Crystal record: Be2CdZnTeSe3 (Cm)

This crystal was built from Be2CdZnTe4 (Cm; itself made from ZnTe by substitution) by replacing 75% of the Te by Se in an ordered pattern.

How was it computed?
The DFT code relaxed the cell in PBEsol, with the DFT code's soft PAW datasets, plane waves to 420 eV, Gaussian smearing of 0.02 eV. A copy was also relaxed with the machine-learned potential PET-OMat-S.

Computing times, on virtual CPUs of a shared Intel Xeon (Granite Rapids) server
Method | k-points | One run
PBEsol | 6×6×3 | 2.3 min on 1 CPU
PET-OMat-S | n/a | under 1 s on 1 CPU
One run is the wall time to compute the 8-atom cell from scratch, at fixed geometry with those k-points, plus any analysis of its bands, orbitals and charges, which differs between methods.

Spin-orbit coupling is left out of the properties listed below, though the crystal holds Te.

Where are the atoms?
The crystal is monoclinic (Cm). Its primitive cell in extended XYZ format, in Å:
8
Lattice="6.5661 -1.9681 0.0502 6.5661 1.9681 0.0502 -1.1417 0 6.7962" pbc="T T T"
Be 1.219 0 2.592
Be 4.647 0 0.909
Zn 7.307 0 6.013
Cd 10.817 0 4.314
Se 3.432 0 2.755
Se 9.657 0 6.661
Se 0.275 0 4.597
Te 7.04 0 1.42

Zn has 3 Se at 2.44 and 1 Te at 2.62 Å; Cd has 4 Se at 2.61 to 2.62 Å.

What is known of its stability?
At 0 K, PBEsol finds no imaginary vibration at the zone centre.

What does the calculation predict?
Property | Method and value
Band gap (eV) | PBEsol gives 1.62
Formation energy (eV/atom) | PBEsol gives −0.586, PET-OMat-S gives −0.614
Volume per atom (Å³) | PBEsol gives 21.98, PET-OMat-S gives 23.00
Bulk modulus (GPa) | PBEsol gives 63, PET-OMat-S gives 56
Harmonic-mean electron mass (m_e) | PBEsol gives 0.162
Harmonic-mean hole mass (m_e) | PBEsol gives 0.28
Shear modulus (GPa) | PBEsol gives 31, PET-OMat-S gives 29

In PBEsol the gap is direct; the valence edge is mainly Se p and Te p.